Crystal record: SrCu2O4 (Pmna)

This crystal was derived from CaCu2O4 (Pmna) by replacing Ca by Sr.

How was it computed?
We optimised the atoms and lattice with plane-wave r2SCAN in our DFT code, keeping the symmetry. We then ran the hybrid HSE06 (VASP) on the result.

Computing times, on virtual CPUs of a shared AMD EPYC server
Method | k-points | One run
r2SCAN (our DFT code) | 5×7×3 | 45 s on 1 CPU
r2SCAN+D4 (VASP) | 5×7×3 | not given
DD-r2SCANH (our DFT code) | 3×4×2 | 55 s on 2 CPUs
HSE06 (VASP) | 3×4×2 | not given
One run is the wall time to compute the 14-atom cell from scratch, at fixed geometry with those k-points, plus any analysis of its bands, orbitals and charges, which differs between methods. One run of DD-r2SCANH (our DFT code) leaves out the run for its permittivity.

For the thermal conductivity, force constants were fitted to randomly displaced supercells, with k-meshes of their own, for the phonons' Boltzmann equation with three-phonon, four-phonon and isotope scattering. The crystal is perfect, ordered and at its 0 K volume, and conduction and scattering by electrons are left out. With r2SCAN or PBEsol, half of about 90 measured crystals came within a fifth and nine in ten within a factor of 2, not counting the softest and most anharmonic, for which no value is given. A learned potential lacks long-range dipole forces, and is typically 10 to 25% from DFT.

What does the calculation predict?
Band gap (eV): r2SCAN gives 1.03, HSE06 gives 2.30
Formation energy (eV/atom): r2SCAN gives −1.433
Volume per atom (Å³): r2SCAN gives 13.67
Mean lattice thermal conductivity at 300 K (W/(m K)): r2SCAN gives 9.96

In r2SCAN the gap is nearly direct; the valence edge is mainly O p and Cu d; the conduction edge is mainly O p and Cu d. The machine-learned potential PET-OMAD-S disagrees on the mean lattice thermal conductivity at 300 K, giving 7.25 W/(m K). TASK in the program GPAW has no result, as it didn't converge within the allowed steps.

What is known of its stability?
At 0 K, r2SCAN finds no imaginary vibration at the zone centre.

Where are the atoms?
data_SrCu2O4
_symmetry_space_group_name_H-M 'Pmna'
_symmetry_Int_Tables_number 53
_cell_length_a 5.346
_cell_length_b 4.237
_cell_length_c 8.451
_cell_angle_alpha 90
_cell_angle_beta 90
_cell_angle_gamma 90
loop_
_atom_site_label
_atom_site_fract_x
_atom_site_fract_y
_atom_site_fract_z
O1 0.2755 0.5 0
O2 0.25 0.1412 0.75
Sr1 0 0 0
Cu1 0 0.3417 0.6404